Relaxed structures: B3N2As

In B3N2As, one B atom in 18 (3-fold site) was replaced by Be, Si or Ge. All runs used one cell of 36 atoms, in which the atoms and the lattice relaxed.

B3N2As (Cm), relaxed in PBE (VASP):
{"group": "Cm", "cell": {"a": 4.714, "b": 8.278, "c": 3.516, "beta": 109.66}, "sites": [["As", "2a", 0.435, 0.5, 0.7758], ["B", "2a", 0.1585, 0.5, 0.1151], ["B", "4b", 0.1908, 0.1928, 0.9976], ["N", "4b", 0.0111, 0.3293, 0.0529]]}

Be substituting for B (3-fold site) in B3N2As (Cm), 1 in 18, relaxed in PBE (VASP):
36
Lattice="0.2534 -4.1121 -6.5695 0.2753 4.1666 -6.6026 7.0844 -4.1223 0.5688" pbc="T T T"
As 0.558 0.018 -12.467
B 0.997 0.026 -10.191
N 1.597 -1.375 -9.964
N 3.956 -2.698 -9.762
B 3.028 -1.562 -9.661
B 5.384 -2.508 -9.475
As 3.912 0.034 -8.827
As 6.26 -4.115 -8.7
B 2.131 -4.076 -6.822
N 0.288 -1.376 -6.754
N 2.655 -2.658 -6.564
Be 1.72 1.718 -6.556
B 4.404 0.053 -6.535
B 6.731 -4.106 -6.416
B 1.722 -1.531 -6.416
B 4.126 -5.658 -6.29
N 7.254 -2.723 -6.298
N 4.983 -1.346 -6.345
B 4.072 -2.481 -6.217
B 6.462 -6.654 -6.071
B 6.421 -1.583 -6.12
As 2.582 0.074 -5.562
As 4.956 -4.098 -5.385
B 3.103 -0.009 -3.453
N 1.32 -2.736 -3.352
B 0.408 1.599 -3.292
B 5.449 -4.128 -3.211
B 0.388 -1.602 -3.24
N 3.691 -1.421 -3.189
B 2.754 -2.546 -3.054
N 6.044 -5.539 -2.969
N 6.061 -2.724 -2.993
B 5.121 -1.595 -2.915
As 1.295 0.012 -2.48
N 2.552 -1.279 -0.172
N 4.779 -2.731 0.228
